Relaxed structures: Pd5CuIn4

In Pd5CuIn4, every In atom was replaced by Ag, Cd or Sn. Each began in the structure of Pd5CuIn4, and the atoms and the lattice relaxed within its symmetry.

Pd5CuIn4 (P4/mmm), relaxed in PBEsol (Quantum ESPRESSO):
{"group": "P4/mmm", "cell": {"a": 3.2, "c": 15.792}, "sites": [["Cu", "1d", 0.5, 0.5, 0.5], ["In", "2h", 0.5, 0.5, 0.1052], ["In", "2h", 0.5, 0.5, 0.315], ["Pd", "1a", 0, 0, 0], ["Pd", "2g", 0, 0, 0.2107], ["Pd", "2g", 0, 0, 0.4124]]}

Pd5CuAg4 (P4/mmm), relaxed in PBEsol (Quantum ESPRESSO):
{"group": "P4/mmm", "cell": {"a": 2.786, "c": 19.336}, "sites": [["Ag", "2h", 0.5, 0.5, 0.1033], ["Ag", "2h", 0.5, 0.5, 0.3098], ["Cu", "1d", 0.5, 0.5, 0.5], ["Pd", "1a", 0, 0, 0], ["Pd", "2g", 0, 0, 0.2066], ["Pd", "2g", 0, 0, 0.4136]]}

Pd5CuCd4 (P4/mmm), relaxed in PBEsol (Quantum ESPRESSO):
{"group": "P4/mmm", "cell": {"a": 2.991, "c": 17.582}, "sites": [["Cd", "2h", 0.5, 0.5, 0.1046], ["Cd", "2h", 0.5, 0.5, 0.3133], ["Cu", "1d", 0.5, 0.5, 0.5], ["Pd", "1a", 0, 0, 0], ["Pd", "2g", 0, 0, 0.209], ["Pd", "2g", 0, 0, 0.4163]]}

Pd5CuSn4 (P4/mmm), unstable to distortion according to a learned potential, relaxed in PBEsol (Quantum ESPRESSO):
{"group": "P4/mmm", "cell": {"a": 3.301, "c": 15.571}, "sites": [["Cu", "1d", 0.5, 0.5, 0.5], ["Pd", "1a", 0, 0, 0], ["Pd", "2g", 0, 0, 0.2127], ["Pd", "2g", 0, 0, 0.4118], ["Sn", "2h", 0.5, 0.5, 0.1072], ["Sn", "2h", 0.5, 0.5, 0.3204]]}

Pd5CuAg4 (P4/mmm), held on the lattice of Pd5CuIn4, relaxed in r2SCAN (VASP):
{"group": "P4/mmm", "cell": {"a": 3.226, "c": 15.986}, "sites": [["Ag", "2h", 0.5, 0.5, 0.1031], ["Ag", "2h", 0.5, 0.5, 0.3093], ["Cu", "1d", 0.5, 0.5, 0.5], ["Pd", "1a", 0, 0, 0], ["Pd", "2g", 0, 0, 0.2062], ["Pd", "2g", 0, 0, 0.4132]]}

Pd5CuAg4 (P4/mmm), held on the lattice of Pd5CuIn4, relaxed in PBEsol (Quantum ESPRESSO):
{"group": "P4/mmm", "cell": {"a": 3.2, "c": 15.794}, "sites": [["Ag", "2h", 0.5, 0.5, 0.1029], ["Ag", "2h", 0.5, 0.5, 0.3087], ["Cu", "1d", 0.5, 0.5, 0.5], ["Pd", "1a", 0, 0, 0], ["Pd", "2g", 0, 0, 0.2059], ["Pd", "2g", 0, 0, 0.4124]]}
